Tetragonal Ba2Mg4Ni2ZnCd from first principles

Ba2Mg4Ni2ZnCd was modelled from BaMg2AuZn (I4mm) by making a 2 + 2 superlattice of Zn and Cd (001) planes, then replacing Au by Ni.

Structure relaxed by r2SCAN in a DFT program. Relaxed separately: the hybrid HSE06, PBEsol and the machine-learned potential PET-OMat-S.

Computing times, on virtual CPUs of a shared AMD EPYC server
Method | k-points | One run
r2SCAN | 7×7×1 | 2.3 min on 2 CPUs
PBEsol | 7×7×1 | 76 s on 1 CPU
r2SCAN+rVV10 | 7×7×1 | 72 s on 2 CPUs
HSE06 | 7×7×1 | 2.9 min on 8 CPUs
HSEsol | 7×7×1 | 2.3 min on 8 CPUs
PET-OMat-S | n/a | under 1 s on 1 CPU
One run is the wall time to compute the 20-atom cell from scratch, at fixed geometry with those k-points, plus any analysis of its bands, orbitals and charges, which differs between methods.

The properties listed below are for a state with no moment on Ni. HSE06 tends to make a metal's bands too wide and its moments too large, so a GGA is often nearer to measurement. The density of states is a broadened average over interpolated bands, and can be 20% or more from the value at the Fermi level itself.

Tetragonal, P4mm (No. 99), with a = 4.431 Å, c = 24.984 Å
Mg 2c (0, 1/2, 0.1302), 2c (0, 1/2, 0.6302), 2c (0, 1/2, 0.3877), 2c (0, 1/2, 0.8728)
Cd 1b (1/2, 1/2, 0.0466), 1a (0, 0, 0.3046)
Zn 1b (1/2, 1/2, 0.5532), 1a (0, 0, 0.7950)
Ba 1b (1/2, 1/2, 0.2457), 1b (1/2, 1/2, 0.7447), 1a (0, 0, 0.5026), 1a (0, 0, 0.9879)
Ni 1a (0, 0, 0.1931), 1a (0, 0, 0.6948), 1b (1/2, 1/2, 0.4523), 1b (1/2, 1/2, 0.9357)

Property | r2SCAN | HSE06 | PBEsol | PET-OMat-S
Formation energy (eV/atom) | −0.048 | −0.068 | −0.068 | −0.107
Volume per atom (Å³) | 24.53 | 24.94 | 23.63 | 24.86
Bulk modulus (GPa) | n/a | n/a | 40 | 37
Density of states within 0.4 eV of E_F (states/eV per atom) | 0.64 | 0.53 | 0.64 | n/a
Highest phonon at Γ (cm⁻¹) | n/a | n/a | 246 | 222

It has no band gap in r2SCAN. It has none in HSE06 or HSEsol either.

At 0 K, PBEsol finds no imaginary vibration at the zone centre.